Tetragonal W4N3 from first principles

This crystal was modelled from Nb4N3 (I4/mmm) by replacing Nb by W.

Method
PBEsol: plane-wave DFT (VASP), gave the structure
PET-OMat-S: machine-learned potential, relaxed for itself

Computing times, on virtual CPUs of a shared server
Method | k-points | One run
PBEsol (VASP) | 12×12×12 | 2.2 min on 4 CPUs
MS2 (VASP) | 12×12×12 | 2.8 min on 8 CPUs
PET-OMat-S | n/a | under 1 s on 1 CPU
One run is the wall time to compute the 7-atom cell from scratch, at fixed geometry with those k-points, plus any analysis of its bands, orbitals and charges, which differs between methods.

A machine-learned potential finds that this structure, once disturbed, distorts and gains at least 82 meV per atom. The density of states is a broadened average over interpolated bands, and can be 20% or more from the value at the Fermi level itself.

Structure
The crystal is tetragonal (I4/mmm). Its primitive cell in fractional coordinates:
a, b, c = 5.24, 5.24, 5.24 Å; α, β, γ = 132.51°, 132.51°, 69.43°
N 0.25 0.75 0.5
N 0.75 0.25 0.5
N 0 0 0
W 0 0.5 0.5
W 0.7266 0.7266 0
W 0.2734 0.2734 0
W 0.5 0 0.5

Properties
Property | Method and value
Formation energy (eV/atom) | PBEsol gives −0.103, PET-OMat-S gives −0.005
Volume per atom (Å³) | PBEsol gives 10.96, PET-OMat-S gives 11.19
Density of states at E_F (states/eV per atom) | PBEsol gives 0.68

It has no band gap in PBEsol, and the states at the Fermi level are mainly W d.

Stability
At 0 K, PET-OMat-S finds it unstable, with imaginary vibration at the zone centre (down to 231i cm⁻¹).